Relaxed structures: EuRu2As2

Films of EuRu2As2 with (101) faces were cut to different thicknesses. Each has the bulk's composition, and bare surfaces. The in-plane lattice was held at the bulk's, and all atoms relaxed.

EuRu2As2 (I4/mmm), spin-polarized, relaxed in PBEsol:
{"group": "I4/mmm", "cell": {"a": 4.154, "c": 10.378}, "sites": [["As", "4e", 0, 0, 0.3679], ["Eu", "2a", 0, 0, 0], ["Ru", "4d", 0, 0.5, 0.25]]}

The (101) surface of EuRu2As2 (I4/mmm), 3.9 Å film, spin-polarized, relaxed in PBEsol:
5
Lattice="4.1539 0 0 -2.0769 5.589 0 0 0 15.8377" pbc="T T F"
As 2.077 0.539 6.46
Ru 0 1.523 7.061
Eu 2.077 4.046 7.919
Ru 2.077 0.979 8.777
As 0 1.963 9.378

The (101) surface of EuRu2As2 (I4/mmm), 7.7 Å film, spin-polarized, relaxed in PBEsol:
10
Lattice="4.1539 0 0 -2.0769 5.589 0 0 0 19.694" pbc="T T F"
As 2.077 0.592 6.462
Ru 0 1.57 7.058
Eu 2.077 4.077 7.746
Ru 2.077 0.868 8.888
As 0 2.006 9.366
As 0 4.542 10.328
Ru 0 0.091 10.806
Eu 2.077 2.471 11.948
Ru 0 4.977 12.636
As 0 0.367 13.232

The (101) surface of EuRu2As2 (I4/mmm), 11.6 Å film, spin-polarized, relaxed in PBEsol:
15
Lattice="4.1539 0 0 -2.0769 5.589 0 0 0 23.5502" pbc="T T F"
As 2.077 0.608 6.451
Ru 0 1.577 7.063
Eu 2.077 4.089 7.746
Ru 2.077 0.872 8.89
As 0 2.009 9.362
As 0 4.562 10.348
Ru 0 0.094 10.815
Eu 2.077 2.502 11.775
Ru 0 4.911 12.736
As 0 0.443 13.203
As 0 2.996 14.188
Ru 2.077 4.132 14.66
Eu 2.077 0.915 15.805
Ru 0 3.428 16.487
As 2.077 4.396 17.099
